Relaxed structures: In3GaSe3S

One point defect at a time was put into In3GaSe3S: Se vacancy (site 1 of 3); Se vacancy (site 3 of 3); S-on-Se antisite (site 3 of 3). The perfect cell has 32 atoms. Its lattice was held, and the atoms relaxed.

In3GaSe3S (R3m), relaxed in LDA (SIESTA):
{"group": "R3m", "cell": {"a": 3.892, "c": 47.586}, "sites": [["Ga", "3a", 0, 0, 0.5002], ["In", "3a", 0, 0, 0.0556], ["In", "3a", 0, 0, 0.5545], ["In", "3a", 0, 0, 0.9978], ["S", "3a", 0, 0, 0.3066], ["Se", "3a", 0, 0, 0.4171], ["Se", "3a", 0, 0, 0.8101], ["Se", "3a", 0, 0, 0.9159]]}

A neutral Se vacancy (site 1 of 3) in In3GaSe3S (R3m), 32-atom cell, relaxed in r2SCAN+D3(BJ) (VASP):
{"group": "R3m", "cell": {"a": 7.828, "c": 49.682}, "sites": [["Ga", "3a", 0, 0, 0.5005], ["Ga", "9b", 0.1669, 0.3338, 0.8335], ["In", "3a", 0, 0, 0.0556], ["In", "3a", 0, 0, 0.5531], ["In", "3a", 0, 0, 0.9997], ["In", "9b", 0.0052, 0.5026, 0.9994], ["In", "9b", 0.0365, 0.5182, 0.0563], ["In", "9b", 0.1671, 0.3343, 0.8862], ["S", "3a", 0, 0, 0.3083], ["S", "9b", 0.0006, 0.5003, 0.3102], ["Se", "3a", 0, 0, 0.8117], ["Se", "3a", 0, 0, 0.9126], ["Se", "9b", 0.0001, 0.5001, 0.9129], ["Se", "9b", 0.0039, 0.502, 0.4145], ["Se", "9b", 0.1674, 0.3347, 0.1448]]}

A neutral Se vacancy (site 1 of 3) in In3GaSe3S (R3m), 32-atom cell, relaxed in rev-vdW-DF2 (VASP):
{"group": "R3m", "cell": {"a": 7.897, "c": 49.406}, "sites": [["Ga", "3a", 0, 0, 0.4998], ["Ga", "9b", 0.0005, 0.5003, 0.5001], ["In", "3a", 0, 0, 0.0005], ["In", "3a", 0, 0, 0.4465], ["In", "3a", 0, 0, 0.9439], ["In", "9b", 0.0011, 0.5006, 0.4467], ["In", "9b", 0.169, 0.338, 0.3343], ["In", "9b", 0.1849, 0.3698, 0.2767], ["S", "3a", 0, 0, 0.6926], ["S", "9b", 0, 0.5, 0.6907], ["Se", "3a", 0, 0, 0.0864], ["Se", "3a", 0, 0, 0.1891], ["Se", "9b", 0.0001, 0.5, 0.0861], ["Se", "9b", 0.0014, 0.5007, 0.1895], ["Se", "9b", 0.1687, 0.3373, 0.9179]]}

A neutral Se vacancy (site 1 of 3) in In3GaSe3S (R3m), 32-atom cell, relaxed in LDA (SIESTA):
{"group": "R3m", "cell": {"a": 7.785, "c": 47.586}, "sites": [["Ga", "3a", 0, 0, 0.4998], ["Ga", "9b", 0.167, 0.334, 0.8328], ["In", "3a", 0, 0, 0.0566], ["In", "3a", 0, 0, 0.554], ["In", "3a", 0, 0, 0.9989], ["In", "9b", 0.0066, 0.5033, 0.9986], ["In", "9b", 0.0416, 0.5208, 0.0572], ["In", "9b", 0.1673, 0.3346, 0.8872], ["S", "3a", 0, 0, 0.3055], ["S", "9b", 0.0009, 0.5004, 0.3079], ["Se", "3a", 0, 0, 0.8097], ["Se", "3a", 0, 0, 0.9151], ["Se", "9b", 0.0047, 0.5024, 0.4167], ["Se", "9b", 0.1668, 0.3337, 0.2488], ["Se", "9b", 0.1672, 0.3345, 0.1426]]}

A neutral Se vacancy (site 3 of 3) in In3GaSe3S (R3m), 32-atom cell, relaxed in r2SCAN+D3(BJ) (VASP):
{"group": "R3m", "cell": {"a": 7.828, "c": 49.682}, "sites": [["Ga", "3a", 0, 0, 0.5021], ["Ga", "9b", 0.0058, 0.5029, 0.5017], ["In", "3a", 0, 0, 0.0544], ["In", "3a", 0, 0, 0.5545], ["In", "3a", 0, 0, 0.9984], ["In", "9b", 0.0364, 0.5182, 0.555], ["In", "9b", 0.1671, 0.3341, 0.3311], ["In", "9b", 0.1671, 0.3342, 0.3874], ["S", "3a", 0, 0, 0.3085], ["S", "9b", 0.1677, 0.3353, 0.6415], ["Se", "3a", 0, 0, 0.4139], ["Se", "3a", 0, 0, 0.8115], ["Se", "9b", 0.0003, 0.5001, 0.8137], ["Se", "9b", 0.0004, 0.5002, 0.4142], ["Se", "9b", 0.0044, 0.5022, 0.9131]]}

A neutral Se vacancy (site 3 of 3) in In3GaSe3S (R3m), 32-atom cell, relaxed in rev-vdW-DF2 (VASP):
{"group": "R3m", "cell": {"a": 7.897, "c": 49.406}, "sites": [["Ga", "3a", 0, 0, 0.4982], ["Ga", "9b", 0.1693, 0.3387, 0.8321], ["In", "3a", 0, 0, 0.0018], ["In", "3a", 0, 0, 0.445], ["In", "3a", 0, 0, 0.9451], ["In", "9b", 0.0007, 0.5003, 0.0024], ["In", "9b", 0.001, 0.5005, 0.9455], ["In", "9b", 0.1847, 0.3694, 0.7781], ["S", "3a", 0, 0, 0.6922], ["S", "9b", 0.0019, 0.5009, 0.6926], ["Se", "3a", 0, 0, 0.1896], ["Se", "3a", 0, 0, 0.5852], ["Se", "9b", 0.0003, 0.5001, 0.1875], ["Se", "9b", 0.1668, 0.3336, 0.9181], ["Se", "9b", 0.169, 0.3379, 0.4193]]}

A neutral Se vacancy (site 3 of 3) in In3GaSe3S (R3m), 32-atom cell, relaxed in LDA (SIESTA):
{"group": "R3m", "cell": {"a": 7.785, "c": 47.586}, "sites": [["Ga", "3a", 0, 0, 0.5014], ["Ga", "9b", 0.0066, 0.5033, 0.501], ["In", "3a", 0, 0, 0.0553], ["In", "3a", 0, 0, 0.5556], ["In", "3a", 0, 0, 0.9976], ["In", "9b", 0.0409, 0.5205, 0.556], ["In", "9b", 0.1672, 0.3344, 0.3883], ["In", "9b", 0.1673, 0.3346, 0.3303], ["S", "3a", 0, 0, 0.3063], ["S", "9b", 0.1677, 0.3353, 0.639], ["Se", "3a", 0, 0, 0.4164], ["Se", "3a", 0, 0, 0.809], ["Se", "9b", 0.0002, 0.5001, 0.4167], ["Se", "9b", 0.0004, 0.5002, 0.8115], ["Se", "9b", 0.0052, 0.5026, 0.9154]]}

A neutral S-on-Se antisite (site 3 of 3) in In3GaSe3S (R3m), 32-atom cell, relaxed in r2SCAN+D3(BJ) (VASP):
{"group": "R3m", "cell": {"a": 7.828, "c": 49.682}, "sites": [["Ga", "3a", 0, 0, 0.5013], ["Ga", "9b", 0.0006, 0.5003, 0.5015], ["In", "3a", 0, 0, 0.0545], ["In", "3a", 0, 0, 0.5539], ["In", "3a", 0, 0, 0.9984], ["In", "9b", 0.003, 0.5015, 0.5542], ["In", "9b", 0.1668, 0.3336, 0.3879], ["In", "9b", 0.1669, 0.3338, 0.3317], ["S", "3a", 0, 0, 0.3089], ["S", "3a", 0, 0, 0.9107], ["S", "9b", 0.1668, 0.3336, 0.642], ["Se", "3a", 0, 0, 0.4145], ["Se", "3a", 0, 0, 0.8127], ["Se", "9b", 0.0003, 0.5002, 0.8128], ["Se", "9b", 0.1667, 0.3334, 0.7479], ["Se", "9b", 0.1668, 0.3336, 0.2472]]}

A neutral S-on-Se antisite (site 3 of 3) in In3GaSe3S (R3m), 32-atom cell, relaxed in rev-vdW-DF2 (VASP):
{"group": "R3m", "cell": {"a": 7.897, "c": 49.406}, "sites": [["Ga", "3a", 0, 0, 0.4991], ["Ga", "9b", 0.167, 0.334, 0.8322], ["In", "3a", 0, 0, 0.0019], ["In", "3a", 0, 0, 0.4458], ["In", "3a", 0, 0, 0.9451], ["In", "9b", 0.0004, 0.5002, 0.9451], ["In", "9b", 0.0005, 0.5003, 0.0019], ["In", "9b", 0.1683, 0.3365, 0.7788], ["S", "3a", 0, 0, 0.0885], ["S", "3a", 0, 0, 0.6919], ["S", "9b", 0.0002, 0.5001, 0.6921], ["Se", "3a", 0, 0, 0.1884], ["Se", "3a", 0, 0, 0.5846], ["Se", "9b", 0.0002, 0.5001, 0.5845], ["Se", "9b", 0.0004, 0.5002, 0.0852], ["Se", "9b", 0.1669, 0.3338, 0.5216]]}

A neutral S-on-Se antisite (site 3 of 3) in In3GaSe3S (R3m), 32-atom cell, relaxed in LDA (SIESTA):
{"group": "R3m", "cell": {"a": 7.785, "c": 47.586}, "sites": [["Ga", "3a", 0, 0, 0.5004], ["Ga", "9b", 0.0012, 0.5006, 0.5007], ["In", "3a", 0, 0, 0.0553], ["In", "3a", 0, 0, 0.5546], ["In", "3a", 0, 0, 0.9975], ["In", "9b", 0.0049, 0.5024, 0.555], ["In", "9b", 0.1668, 0.3336, 0.3887], ["In", "9b", 0.167, 0.3339, 0.3309], ["S", "3a", 0, 0, 0.3065], ["S", "3a", 0, 0, 0.9136], ["S", "9b", 0.1668, 0.3336, 0.6396], ["Se", "3a", 0, 0, 0.4169], ["Se", "3a", 0, 0, 0.8102], ["Se", "9b", 0.0007, 0.5004, 0.8105], ["Se", "9b", 0.1668, 0.3336, 0.7503], ["Se", "9b", 0.1668, 0.3336, 0.2495]]}
